Relaxed structures: Cs2AcLaS4

In Cs2AcLaS4, a fraction x of the S atoms was replaced by Se. Every composition used one cell of 8 atoms with 4 of these sites, and the atoms and the lattice relaxed.

Cs2AcLaS4 (P2/m), relaxed in rev-vdW-DF2 (VASP):
{"group": "P2/m", "cell": {"a": 7.583, "b": 4.377, "c": 8.405, "beta": 107.48}, "sites": [["Ac", "1g", 0.5, 0, 0.5], ["Cs", "1a", 0, 0, 0], ["Cs", "1e", 0.5, 0.5, 0], ["La", "1f", 0, 0.5, 0.5], ["S", "2m", 0.2235, 0, 0.6904], ["S", "2n", 0.2618, 0.5, 0.3062]]}

Cs2AcLaS4 (P2/m), relaxed in r2SCAN+SOC (our DFT code):
{"group": "P2/m", "cell": {"a": 7.635, "b": 4.407, "c": 8.492, "beta": 107.42}, "sites": [["Ac", "1g", 0.5, 0, 0.5], ["Cs", "1a", 0, 0, 0], ["Cs", "1e", 0.5, 0.5, 0], ["La", "1f", 0, 0.5, 0.5], ["S", "2m", 0.2233, 0, 0.6886], ["S", "2n", 0.2628, 0.5, 0.3083]]}

Cs2AcLaS4 (P2/m), relaxed in TM (VASP):
{"group": "P2/m", "cell": {"a": 7.561, "b": 4.364, "c": 8.442, "beta": 107.35}, "sites": [["Ac", "1g", 0.5, 0, 0.5], ["Cs", "1a", 0, 0, 0], ["Cs", "1e", 0.5, 0.5, 0], ["La", "1f", 0, 0.5, 0.5], ["S", "2m", 0.2236, 0, 0.69], ["S", "2n", 0.2622, 0.5, 0.3068]]}

Cs2AcLaSeS3 (Pm), relaxed in PBEsol (our DFT code):
{"group": "Pm", "cell": {"a": 7.606, "b": 4.392, "c": 8.422, "beta": 107.68}, "sites": [["Ac", "1a", 0.5012, 0, 0.4952], ["Cs", "1a", 0.9927, 0, 0.0001], ["Cs", "1b", 0.5078, 0.5, 0.0042], ["La", "1b", 0.9954, 0.5, 0.4948], ["S", "1a", 0.7783, 0, 0.3113], ["S", "1b", 0.2606, 0.5, 0.3077], ["S", "1b", 0.736, 0.5, 0.6853], ["Se", "1a", 0.2279, 0, 0.7013]]}

Cs2AcLaSeS3 (Pm), relaxed in TM (VASP):
{"group": "Pm", "cell": {"a": 7.62, "b": 4.401, "c": 8.525, "beta": 107.48}, "sites": [["Ac", "1a", 0.5009, 0, 0.495], ["Cs", "1a", 0.9911, 0, 0.9999], ["Cs", "1b", 0.5097, 0.5, 0.0048], ["La", "1b", 0.9958, 0.5, 0.4954], ["S", "1a", 0.778, 0, 0.311], ["S", "1b", 0.2604, 0.5, 0.3064], ["S", "1b", 0.7355, 0.5, 0.6857], ["Se", "1a", 0.2285, 0, 0.7017]]}

Cs2AcLaSe2S2 (P2/m), relaxed in PBEsol (our DFT code):
{"group": "P2/m", "cell": {"a": 7.674, "b": 4.423, "c": 8.513, "beta": 107.15}, "sites": [["Ac", "1g", 0.5, 0, 0.5], ["Cs", "1a", 0, 0, 0], ["Cs", "1e", 0.5, 0.5, 0], ["La", "1f", 0, 0.5, 0.5], ["S", "2m", 0.2206, 0, 0.6808], ["Se", "2n", 0.26, 0.5, 0.296]]}

Cs2AcLaSe2S2 (P2/m), relaxed in r2SCAN (our DFT code):
{"group": "P2/m", "cell": {"a": 7.768, "b": 4.479, "c": 8.668, "beta": 107.08}, "sites": [["Ac", "1g", 0.5, 0, 0.5], ["Cs", "1a", 0, 0, 0], ["Cs", "1e", 0.5, 0.5, 0], ["La", "1f", 0, 0.5, 0.5], ["S", "2m", 0.2209, 0, 0.6803], ["Se", "2n", 0.2607, 0.5, 0.2975]]}

Cs2AcLaSe2S2 (P2/m), relaxed in rev-vdW-DF2 (VASP):
{"group": "P2/m", "cell": {"a": 7.714, "b": 4.447, "c": 8.586, "beta": 107.12}, "sites": [["Ac", "1g", 0.5, 0, 0.5], ["Cs", "1a", 0, 0, 0], ["Cs", "1e", 0.5, 0.5, 0], ["La", "1f", 0, 0.5, 0.5], ["S", "2m", 0.2214, 0, 0.6825], ["Se", "2n", 0.2598, 0.5, 0.2955]]}

Cs2AcLaSe2S2 (P2/m), relaxed in r2SCAN+SOC (our DFT code):
{"group": "P2/m", "cell": {"a": 7.766, "b": 4.477, "c": 8.668, "beta": 107.08}, "sites": [["Ac", "1g", 0.5, 0, 0.5], ["Cs", "1a", 0, 0, 0], ["Cs", "1e", 0.5, 0.5, 0], ["La", "1f", 0, 0.5, 0.5], ["S", "2m", 0.2211, 0, 0.6804], ["Se", "2n", 0.2609, 0.5, 0.2975]]}

Cs2AcLaSe2S2 (P2/m), relaxed in TM (VASP):
{"group": "P2/m", "cell": {"a": 7.687, "b": 4.432, "c": 8.617, "beta": 107.01}, "sites": [["Ac", "1g", 0.5, 0, 0.5], ["Cs", "1a", 0, 0, 0], ["Cs", "1e", 0.5, 0.5, 0], ["La", "1f", 0, 0.5, 0.5], ["S", "2m", 0.2215, 0, 0.6823], ["Se", "2n", 0.2602, 0.5, 0.2964]]}

Cs2AcLaSe3S (Pm), relaxed in PBEsol (our DFT code):
{"group": "Pm", "cell": {"a": 7.732, "b": 4.46, "c": 8.572, "beta": 107.31}, "sites": [["Ac", "1a", 0.502, 0, 0.4954], ["Cs", "1a", 0.9936, 0, 0.0003], ["Cs", "1b", 0.5056, 0.5, 0.0026], ["La", "1b", 0.9951, 0.5, 0.4948], ["S", "1a", 0.7807, 0, 0.3191], ["Se", "1a", 0.2255, 0, 0.6935], ["Se", "1b", 0.259, 0.5, 0.2965], ["Se", "1b", 0.7384, 0.5, 0.6978]]}

Cs2AcLaSe3S (Pm), relaxed in r2SCAN (our DFT code):
{"group": "Pm", "cell": {"a": 7.83, "b": 4.518, "c": 8.727, "beta": 107.24}, "sites": [["Ac", "1a", 0.502, 0, 0.4955], ["Cs", "1a", 0.9934, 0, 0.0003], ["Cs", "1b", 0.5062, 0.5, 0.003], ["La", "1b", 0.9954, 0.5, 0.4952], ["S", "1a", 0.7803, 0, 0.3195], ["Se", "1a", 0.2255, 0, 0.6926], ["Se", "1b", 0.2597, 0.5, 0.2977], ["Se", "1b", 0.7376, 0.5, 0.6962]]}

Cs2AcLaSe3S (Pm), relaxed in TM (VASP):
{"group": "Pm", "cell": {"a": 7.746, "b": 4.469, "c": 8.675, "beta": 107.15}, "sites": [["Ac", "1a", 0.5016, 0, 0.4952], ["Cs", "1a", 0.9919, 0, 0.0003], ["Cs", "1b", 0.5079, 0.5, 0.0037], ["La", "1b", 0.9956, 0.5, 0.4953], ["S", "1a", 0.78, 0, 0.3178], ["Se", "1a", 0.2263, 0, 0.6946], ["Se", "1b", 0.2588, 0.5, 0.2958], ["Se", "1b", 0.7379, 0.5, 0.6972]]}

Cs2AcLaSe4 (P2/m), relaxed in HSE06 (our DFT code):
{"group": "P2/m", "cell": {"a": 7.89, "b": 4.555, "c": 8.779, "beta": 107.42}, "sites": [["Ac", "1g", 0.5, 0, 0.5], ["Cs", "1a", 0, 0, 0], ["Cs", "1e", 0.5, 0.5, 0], ["La", "1f", 0, 0.5, 0.5], ["Se", "2m", 0.2243, 0, 0.6921], ["Se", "2n", 0.2616, 0.5, 0.3047]]}

Cs2AcLaSe4 (P2/m), relaxed in rev-vdW-DF2 (VASP):
{"group": "P2/m", "cell": {"a": 7.84, "b": 4.526, "c": 8.719, "beta": 107.43}, "sites": [["Ac", "1g", 0.5, 0, 0.5], ["Cs", "1a", 0, 0, 0], ["Cs", "1e", 0.5, 0.5, 0], ["La", "1f", 0, 0.5, 0.5], ["Se", "2m", 0.2248, 0, 0.6945], ["Se", "2n", 0.2604, 0.5, 0.3019]]}

Cs2AcLaSe4 (P2/m), relaxed in TM (VASP):
{"group": "P2/m", "cell": {"a": 7.808, "b": 4.507, "c": 8.748, "beta": 107.29}, "sites": [["Ac", "1g", 0.5, 0, 0.5], ["Cs", "1a", 0, 0, 0], ["Cs", "1e", 0.5, 0.5, 0], ["La", "1f", 0, 0.5, 0.5], ["Se", "2m", 0.2248, 0, 0.694], ["Se", "2n", 0.2608, 0.5, 0.3026]]}
